Relaxed structures: HfZrSe4

Films of HfZrSe4 with (010) faces were cut to different thicknesses. Each has the bulk's composition, and bare surfaces. Indices refer to the conventional cell of the ordered crystal (P21/m). The in-plane lattice was held at the bulk's, and all atoms relaxed.

HfZrSe4 (P21/m), relaxed in r2SCAN (VASP):
{"group": "P2_1/m", "cell": {"a": 7.346, "b": 3.951, "c": 9.984, "beta": 104.74}, "sites": [["Hf", "2e", 0.2057, 0.75, 0.431], ["Se", "2e", 0.0778, 0.75, 0.1482], ["Se", "2e", 0.1663, 0.25, 0.6005], ["Se", "2e", 0.3304, 0.75, 0.8947], ["Se", "2e", 0.4231, 0.25, 0.3556], ["Zr", "2e", 0.2966, 0.25, 0.0696]]}

The (010) surface of HfZrSe4 (P21/m), 4.0 Å film, relaxed in r2SCAN (VASP):
12
Lattice="9.9828 -0.0109 0 -1.8572 7.1132 0 0 0 14.9774" pbc="T T F"
Se 4.755 0.066 5.665
Se 8.792 3.617 5.663
Se 2.488 3.464 6.878
Se 6.487 7.019 6.91
Zr 0.193 2.209 7.36
Hf 4.228 5.767 7.372
Hf 3.898 1.335 7.605
Zr 7.932 4.893 7.618
Se 1.639 0.084 8.067
Se 5.638 3.639 8.099
Se -0.667 3.486 9.314
Se 3.371 7.036 9.313

The (010) surface of HfZrSe4 (P21/m), 4.0 Å film, relaxed in PBE (GPAW):
12
Lattice="10.0146 -0.004 0 -1.8582 7.1398 0 0 0 14.9774" pbc="T T F"
Se 4.751 0.049 5.644
Se 8.797 3.602 5.658
Se 2.508 3.485 6.848
Se 6.538 7.042 6.877
Zr 0.223 2.247 7.363
Hf 4.266 5.81 7.371
Hf 3.89 1.326 7.606
Zr 7.934 4.889 7.614
Se 1.618 0.094 8.101
Se 5.649 3.651 8.13
Se -0.641 3.533 9.32
Se 3.406 7.087 9.333

The (010) surface of HfZrSe4 (P21/m), 5.9 Å film, relaxed in r2SCAN (VASP):
18
Lattice="9.9828 -0.0109 0 -1.8572 7.1132 0 0 0 16.9547" pbc="T T F"
Se 5.417 0.896 6.248
Se -0.518 4.433 6.211
Se 2.924 3.306 6.346
Se 6.91 6.786 6.387
Zr 0.067 1.975 6.692
Hf 4.144 5.554 6.737
Se 1.605 0.714 8.477
Hf 4.217 1.601 8.477
Se 8.252 2.38 8.477
Se 5.63 4.214 8.477
Zr 8.256 5.126 8.477
Se 2.336 5.968 8.477
Hf 4.144 5.554 10.217
Zr 0.067 1.975 10.262
Se 2.924 3.306 10.609
Se 6.91 6.786 10.568
Se 5.417 0.896 10.707
Se -0.518 4.433 10.743

The (010) surface of HfZrSe4 (P21/m), 5.9 Å film, relaxed in PBE (GPAW):
18
Lattice="10.0146 -0.004 0 -1.8582 7.1398 0 0 0 16.9547" pbc="T T F"
Se 5.432 0.909 6.222
Se -0.531 4.435 6.202
Se 2.935 3.32 6.342
Se 6.945 6.822 6.376
Zr 0.059 1.968 6.702
Hf 4.163 5.578 6.733
Se 1.617 0.718 8.477
Hf 4.245 1.633 8.477
Se 8.263 2.394 8.477
Se 5.677 4.242 8.477
Zr 8.311 5.156 8.477
Se 2.331 6.003 8.477
Hf 4.163 5.578 10.222
Zr 0.059 1.968 10.253
Se 2.935 3.32 10.613
Se 6.945 6.822 10.578
Se 5.432 0.909 10.733
Se -0.531 4.435 10.753

The (010) surface of HfZrSe4 (P21/m), 7.9 Å film, relaxed in r2SCAN (VASP):
24
Lattice="9.9828 -0.0109 0 -1.8572 7.1132 0 0 0 18.9321" pbc="T T F"
Se -1.052 4.175 5.931
Se 4.826 0.574 5.967
Se 2.457 3.224 6.493
Se 6.416 6.741 6.497
Zr -0.34 1.863 6.878
Hf 3.742 5.433 6.949
Hf 3.874 1.506 8.132
Zr 7.94 5.055 8.123
Se 1.319 0.519 8.409
Se 5.364 4.071 8.463
Se 8.255 2.403 8.874
Se 2.325 5.961 8.914
Se 5.8 1.142 10.018
Se -0.13 4.699 10.058
Se 2.762 3.031 10.469
Se 6.807 6.583 10.523
Zr 0.186 2.047 10.81
Hf 4.252 5.597 10.8
Hf 4.384 1.669 11.983
Zr 8.466 5.239 12.054
Se 1.71 0.362 12.435
Se 5.669 3.878 12.439
Se 9.178 2.927 13.001
Se 3.299 6.528 12.965

The (010) surface of HfZrSe4 (P21/m), 7.9 Å film, relaxed in PBE (GPAW):
24
Lattice="10.0146 -0.004 0 -1.8582 7.1398 0 0 0 18.9321" pbc="T T F"
Se 4.809 0.583 5.936
Se 8.921 4.18 5.925
Se 2.421 3.247 6.499
Se 6.409 6.788 6.521
Zr -0.376 1.877 6.902
Hf 3.728 5.465 6.949
Hf 3.871 1.527 8.129
Zr 7.954 5.087 8.127
Se 1.304 0.525 8.416
Se 5.375 4.089 8.463
Se 8.261 2.431 8.912
Se 2.312 5.997 8.942
Se 5.845 1.138 9.99
Se -0.104 4.705 10.02
Se 2.781 3.047 10.469
Se 6.852 6.611 10.516
Zr 0.202 2.048 10.806
Hf 4.285 5.608 10.803
Hf 4.429 1.67 11.983
Zr 8.532 5.258 12.03
Se 1.747 0.348 12.412
Se 5.736 3.889 12.433
Se -0.764 2.956 13.007
Se 3.348 6.553 12.996
